Computed properties of Ta4TiC5 (R-3m)

The starting structure is that of TaC (Fm-3m), with 1/5 of the Ta replaced by Ti in one ordered arrangement.

The geometry is from r2SCAN (our DFT code, 500 eV cutoff) under symmetry constraints. Values from PBEsol (our DFT code) and the machine-learned potential PET-OMat-S follow a separate relaxation.

Computing times, on virtual CPUs of a shared AMD EPYC server
Method | k-points | One run
r2SCAN (our DFT code) | 10×10×10 | 76 s on 1 CPU
r2SCAN (VASP) | 10×10×10 | not given
PBEsol (our DFT code) | 10×10×10 | 50 s on 1 CPU
r2SCAN+rVV10 (our DFT code) | 10×10×10 | 84 s on 1 CPU
HSE06 (our DFT code) | 10×10×10 | 39 s on 12 CPUs
PET-OMat-S | n/a | under 1 s on 1 CPU
One run is the wall time to compute the 10-atom cell from scratch, at fixed geometry with those k-points, plus any analysis of its bands, orbitals and charges, which differs between methods.

The formation energy's elemental references include diamond-cubic C. The density of states is a broadened average over interpolated bands, and can be 20% or more from the value at the Fermi level itself.

data_Ta4TiC5
_symmetry_space_group_name_H-M 'R-3m'
_symmetry_Int_Tables_number 166
_cell_length_a 3.14
_cell_length_b 3.14
_cell_length_c 38.401
_cell_angle_alpha 90
_cell_angle_beta 90
_cell_angle_gamma 120
loop_
_atom_site_label
_atom_site_fract_x
_atom_site_fract_y
_atom_site_fract_z
C1 0 0 0.3008
C2 0 0 0.0993
C3 0 0 0.5
Ti1 0 0 0
Ta1 0 0 0.3988
Ta2 0 0 0.2001

Property | Method and value
Formation energy (eV/atom) | r2SCAN gives −0.828, PBEsol gives −0.756, PET-OMat-S gives −0.711
Volume per atom (Å³) | r2SCAN gives 10.93, PBEsol gives 10.75, PET-OMat-S gives 11.04
Bulk modulus (GPa) | PET-OMat-S gives 300
Density of states at E_F (states/eV per atom) | r2SCAN gives 0.28, PBEsol gives 0.28

It has no band gap in r2SCAN. It has none in HSE06 either.

At 0 K, PET-OMat-S finds no imaginary vibration in a supercell of 40 atoms.